Trigonal BaTiRuO6 from first principles

BaTiRuO6 was built from BaTiRuO6 (P312) by rearranging the Ti and Ru atoms into a pattern of space group P-31c.

VASP relaxed the cell in r2SCAN, with PBE PAW potentials (O, Ti_sv, Ru_pv, Ba_sv_GW), a 520 eV cutoff, Gaussian smearing of 0.1 eV. A copy was also relaxed with PBEsol (VASP) and the machine-learned potential SevenNet-0.

Computing times, on virtual CPUs of a shared Intel Xeon server
Method | k-points | One run
r2SCAN (VASP) | 8×8×3 | not given
r2SCAN (GPAW) | 8×8×3 | 59 min on 8 CPUs
PBEsol (VASP) | 8×8×3 | not given
HSE06 (VASP) | 4×4×2 | not given
SevenNet-0 | n/a | under 1 s on 1 CPU
PBEsol+DMFT (w2dynamics) | 8×8×4 | not given
One run is the wall time to compute the 18-atom cell from scratch, at fixed geometry with those k-points, plus any analysis of its bands, orbitals and charges, which differs between methods. DMFT's k-points and times are for primitive cells, which can have fewer atoms, and one run covers its bands and all the iterations of its loop.

A machine-learned potential finds that this structure, once disturbed, distorts and gains at least 8 meV per atom. r2SCAN tends to overstate a metal's moments. The density of states is a broadened average over interpolated bands, and can be 20% or more from the value at the Fermi level itself. Bulk BaTiRuO6 (P-31c order) was computed with parallel spins. At its relaxed geometry under PBEsol, one antiparallel start ends within 15 meV per magnetic atom, so the true order is left open.

Trigonal, P-31c (No. 163), with a = 5.192 Å, c = 11.372 Å
O 12i (0.3998, 0.0060, 0.3468)
Ti 2c (1/3, 2/3, 1/4)
Ru 2d (2/3, 1/3, 1/4)
Ba 2b (0, 0, 0)

At 0 K, SevenNet-0 finds it unstable, with imaginary vibration at the zone centre (down to 52i cm⁻¹).

Formation energy (eV/atom): r2SCAN gives −2.322, PBEsol gives −2.175, SevenNet-0 gives −2.138
Spin moment per atom (μB): r2SCAN gives 0.22, PBEsol gives 0.22
Volume per atom (Å³): r2SCAN gives 14.75, PBEsol gives 14.47, SevenNet-0 gives 15.18
Bulk modulus (GPa): SevenNet-0 gives 75
Density of states within 0.4 eV of E_F (states/eV per atom): r2SCAN gives 0.29, PBEsol gives 0.40

It has no band gap in r2SCAN, and the states at the Fermi level are mainly Ru d and O p. Dynamical mean-field theory (PBEsol+DMFT in w2dynamics; U = 4.8 eV and J = 0.62 eV on Ru d; a static U of 8 eV on O p) describes the paramagnet at 600 K. Such results depend on U and J, and some true Mott insulators stay metals. The paramagnet is a bad metal, in which d electrons of Ru scatter too strongly to form quasiparticles, so it has no mass enhancement. It has unscreened d moments of up to 1.5 μB.